Crystal record: Cs2H2S (C2/c)

Cs2H2S was built from K2H2Te (C2/c) by replacing Te by S, then replacing K by Cs.

Method
We optimised the atoms and lattice with plane-wave r2SCAN in our DFT code, keeping the symmetry. We then ran G0W0@r2SCAN (VASP) on the result. For comparison we relaxed it with PBEsol (our DFT code).

Computing times, on virtual CPUs of a shared AMD EPYC server
Method | k-points | One run
r2SCAN (our DFT code) | 5×5×3 | 39 s on 1 CPU
PBEsol (our DFT code) | 5×5×3 | 24 s on 1 CPU
r2SCAN+D3(BJ) (our DFT code) | 5×5×3 | 97 s on 1 CPU
mTASK (VASP) | 5×5×3 | not given
B1WC (VASP) | 3×3×2 | not given
HSE06 (our DFT code) | 3×3×2 | 41 s on 1 CPU
G0W0@r2SCAN (VASP) | 4×4×2 | not given
evGW0@r2SCAN (VASP) | 2×2×1 | not given
G0W0+BSE (VASP) | 5×5×3 | not given
One run is the wall time to compute the 10-atom cell from scratch, at fixed geometry with those k-points, plus any analysis of its bands, orbitals and charges, which differs between methods. The time of a method with +BSE in its name includes its semilocal bands and screening, but not the run whose gap it borrows.

The G0W0@r2SCAN k-mesh misses a band edge, which was reached by a step of 0.16 eV along the r2SCAN bands. The formation energy's elemental references include the S8 molecule.

Properties
Property | r2SCAN | G0W0@r2SCAN | PBEsol
Band gap (eV) | 3.09 | 4.59 | 2.64
Formation energy (eV/atom) | −0.761 | n/a | −0.662
Volume per atom (Å³) | 27.31 | n/a | 25.71
Mean static permittivity | 8.3 | n/a | n/a
Bulk modulus (GPa) | n/a | n/a | 17

In r2SCAN the gap is indirect; the valence edge is mainly S p. The self-consistent evGW0@r2SCAN in the program VASP gives a band gap of 4.92 eV. Excitons were added by the Bethe-Salpeter equation (G0W0+BSE, in VASP), on PBEsol bands moved rigidly to the gap of G0W0@r2SCAN. In tests, such excitons' binding energies lay up to 35% above those of published calculations. The ions are held still. In a polar crystal their screening weakens the real binding, at times severalfold if it is well under 1 eV. The equation's k-mesh and limited bands can put its refractive index 5% off, or 10% near the absorption edge. Too narrow a borrowed gap puts the excitons too low by as much, and an index too high. In G0W0+BSE, the lowest direct exciton's binding energy is 0.63 eV, the lowest bright exciton's energy is 4.27 eV and the mean refractive index at 589 nm is 2.02. The binding energy counts from the smallest direct gap, and that exciton is dark or weak.

Stability
At 0 K, r2SCAN finds no imaginary vibration at the zone centre, though PBEsol finds it unstable, with imaginary vibration at the zone centre (down to 89i cm⁻¹).

Structure
data_Cs2H2S
_symmetry_space_group_name_H-M 'C2/c'
_symmetry_Int_Tables_number 15
_cell_length_a 10.128
_cell_length_b 5.747
_cell_length_c 10.042
_cell_angle_alpha 90
_cell_angle_beta 110.87
_cell_angle_gamma 90
loop_
_atom_site_label
_atom_site_fract_x
_atom_site_fract_y
_atom_site_fract_z
H1 0.2758 0.2039 0.5193
Cs1 0.126 0.2371 0.1263
S1 0 0.7289 0.25